Relaxed structures: TiBiFe2O6

In TiBiFe2O6, every Ti atom was replaced by Sc or Ru. Each began in the structure of TiBiFe2O6, and the atoms and the lattice relaxed within its symmetry.

ScBiFe2O6 (R3), spin-polarized, relaxed in PBEsol (VASP):
{"group": "R3", "cell": {"a": 5.353, "c": 13.76}, "sites": [["Bi", "3a", 0, 0, 0.5055], ["Fe", "3a", 0, 0, 0.2815], ["Fe", "3a", 0, 0, 0.7768], ["O", "9b", 0.0157, 0.379, 0.0473], ["O", "9b", 0.0199, 0.5897, 0.5493], ["Sc", "3a", 0, 0, 0.9924]]}
